Relaxed structures: CsSrBiBr6

Films of CsSrBiBr6 with (11-20) faces were cut to different thicknesses. Each has the bulk's composition, and bare surfaces. The in-plane lattice was held at the bulk's, and all atoms relaxed.

CsSrBiBr6 (P312), relaxed in PBEsol:
{"group": "P312", "cell": {"a": 7.646, "c": 7.765}, "sites": [["Bi", "1f", "2/3", "1/3", 0.5], ["Br", "6l", 0.3801, 0.0157, 0.7162], ["Cs", "1a", 0, 0, 0], ["Sr", "1d", "1/3", "2/3", 0.5]]}

The (11-20) surface of CsSrBiBr6 (P312), 3.8 Å film, relaxed in PBEsol:
9
Lattice="7.765 0 0 0 13.2433 0 0 0 16.0255" pbc="T T F"
Br 3.079 13.121 6.167
Br 5.812 3.848 6.807
Br 5.891 9.586 7.21
Sr 3.883 2.179 8.013
Cs 0 6.362 8.013
Bi 3.883 11.188 8.013
Br 1.874 9.586 8.815
Br 1.954 3.848 9.218
Br 4.686 13.121 9.859

The (11-20) surface of CsSrBiBr6 (P312), 3.8 Å film, relaxed in r2SCAN:
9
Lattice="7.8841 0 0 0 13.3762 0 0 0 16.0255" pbc="T T F"
Br 3.107 13.24 6.166
Br 5.899 3.873 6.791
Br 5.943 9.691 7.175
Sr 3.942 2.204 8.013
Cs 0 6.452 8.013
Bi 3.942 11.303 8.013
Br 1.941 9.691 8.85
Br 1.985 3.873 9.235
Br 4.777 13.24 9.86

The (11-20) surface of CsSrBiBr6 (P312), 7.6 Å film, relaxed in PBEsol:
18
Lattice="7.765 0 0 0 13.2433 0 0 0 19.8481" pbc="T T F"
Br 6.699 10.413 6.364
Br 3.408 12.993 6.989
Cs 7.052 7.131 7.71
Br 3.545 8.592 7.855
Bi 5.001 11.065 8.348
Sr 4.166 1.805 9.012
Br 4.675 4.743 9.072
Br 6.584 0.051 9.175
Br 1.368 2.8 9.533
Br 6.397 9.422 10.315
Br 1.181 6.673 10.673
Sr 3.599 8.427 10.837
Br 3.09 11.365 10.776
Bi 2.764 4.443 11.5
Br 4.22 1.971 11.993
Cs 0.713 0.509 12.138
Br 4.357 6.371 12.859
Br 1.066 3.792 13.484

The (11-20) surface of CsSrBiBr6 (P312), 7.6 Å film, relaxed in r2SCAN:
18
Lattice="7.8841 0 0 0 13.3762 0 0 0 19.8481" pbc="T T F"
Br 6.76 10.551 6.301
Br 3.463 13.135 6.96
Cs 7.222 7.171 7.642
Br 3.568 8.703 7.795
Bi 5.067 11.179 8.295
Sr 4.224 1.816 9.037
Br 4.769 4.782 9.074
Br 6.66 0.027 9.159
Br 1.403 2.829 9.582
Br 6.481 9.517 10.266
Br 1.224 6.715 10.689
Sr 3.661 8.504 10.811
Br 3.115 11.47 10.774
Bi 2.817 4.491 11.553
Br 4.316 2.014 12.053
Cs 0.663 0.483 12.206
Br 4.421 6.447 12.888
Br 1.124 3.863 13.547

The (11-20) surface of CsSrBiBr6 (P312), 11.5 Å film, relaxed in PBEsol:
27
Lattice="7.765 0 0 0 13.2433 0 0 0 23.6707" pbc="T T F"
Br 4.34 9.315 6.41
Br 5.409 4.308 6.497
Br 5.662 13.041 7.288
Cs 7.213 6.899 7.788
Sr 4.097 2.295 8.026
Bi 3.859 11.162 8.284
Br 1.984 0.138 8.55
Br 2.274 4.214 9.475
Br 1.947 9.453 9.691
Br 5.75 10.369 10.168
Br 5.536 2.259 10.635
Br 5.593 6.347 10.868
Bi 3.883 4.255 11.835
Sr 3.883 8.596 11.835
Cs 0 12.959 11.835
Br 2.172 6.347 12.803
Br 2.229 2.259 13.036
Br 2.015 10.369 13.502
Br 5.818 9.453 13.98
Br 5.491 4.214 14.195
Br 5.781 0.138 15.12
Bi 3.906 11.162 15.386
Sr 3.668 2.295 15.645
Cs 0.553 6.899 15.883
Br 2.103 13.041 16.383
Br 2.356 4.308 17.174
Br 3.425 9.315 17.261

The (11-20) surface of CsSrBiBr6 (P312), 15.3 Å film, relaxed in PBEsol:
36
Lattice="7.765 0 0 0 13.2433 0 0 0 27.4933" pbc="T T F"
Br 4.323 10.478 6.675
Br 5.895 4.186 7.473
Cs 7.754 6.748 8.686
Br 2.399 0.212 8.897
Br 6.366 13.2 8.952
Sr 4.558 2.319 9.112
Bi 4.23 11.307 9.148
Br 2.04 3.939 9.673
Br 2.177 9.463 9.997
Br 6.127 9.45 10.255
Br 5.192 5.982 11.378
Cs 0.296 12.161 11.926
Br 4.825 2.261 12.198
Bi 2.94 4.477 12.258
Sr 3.989 8.574 12.287
Br 1.369 6.805 12.433
Br 3.903 11.674 12.51
Br 1.215 2.576 13.482
Br 6.55 9.198 14.011
Br 3.862 5.052 14.984
Br 6.396 0.183 15.06
Sr 3.776 1.953 15.206
Bi 4.825 11.098 15.235
Br 2.94 8.883 15.296
Cs 7.469 5.539 15.568
Br 2.573 12.604 16.115
Br 1.638 2.829 17.238
Br 5.588 2.842 17.496
Br 5.725 10.561 17.82
Bi 3.535 4.685 18.345
Sr 3.207 8.94 18.381
Br 1.399 6.579 18.541
Br 5.366 6.834 18.596
Cs 0.011 0.126 18.807
Br 1.87 10.808 20.02
Br 3.442 3.856 20.819

The (11-20) surface of CsSrBiBr6 (P312), 15.3 Å film, relaxed in r2SCAN:
36
Lattice="7.8841 0 0 0 13.3762 0 0 0 27.4933" pbc="T T F"
Br 4.42 10.564 6.595
Br 5.949 4.236 7.372
Cs 7.878 6.841 8.579
Br 2.455 0.179 8.79
Br 6.44 13.335 8.849
Sr 4.607 2.341 9.019
Bi 4.312 11.412 9.064
Br 2.064 3.974 9.631
Br 2.25 9.557 9.922
Br 6.216 9.568 10.218
Br 5.233 6.04 11.306
Cs 0.297 12.346 11.893
Br 4.885 2.276 12.143
Bi 2.989 4.515 12.22
Sr 4.049 8.659 12.27
Br 1.41 6.847 12.402
Br 3.938 11.782 12.542
Br 1.253 2.601 13.459
Br 6.631 9.289 14.034
Br 3.946 5.094 14.951
Br 6.475 0.159 15.091
Sr 3.835 1.971 15.223
Bi 4.896 11.203 15.274
Br 2.999 8.964 15.35
Cs 7.588 5.658 15.6
Br 2.651 12.728 16.187
Br 1.668 2.88 17.275
Br 5.634 2.869 17.571
Br 5.82 10.663 17.862
Bi 3.572 4.724 18.429
Sr 3.277 9.029 18.474
Br 1.444 6.647 18.644
Br 5.429 6.868 18.703
Cs 0.006 0.153 18.914
Br 1.935 10.924 20.121
Br 3.464 3.876 20.898
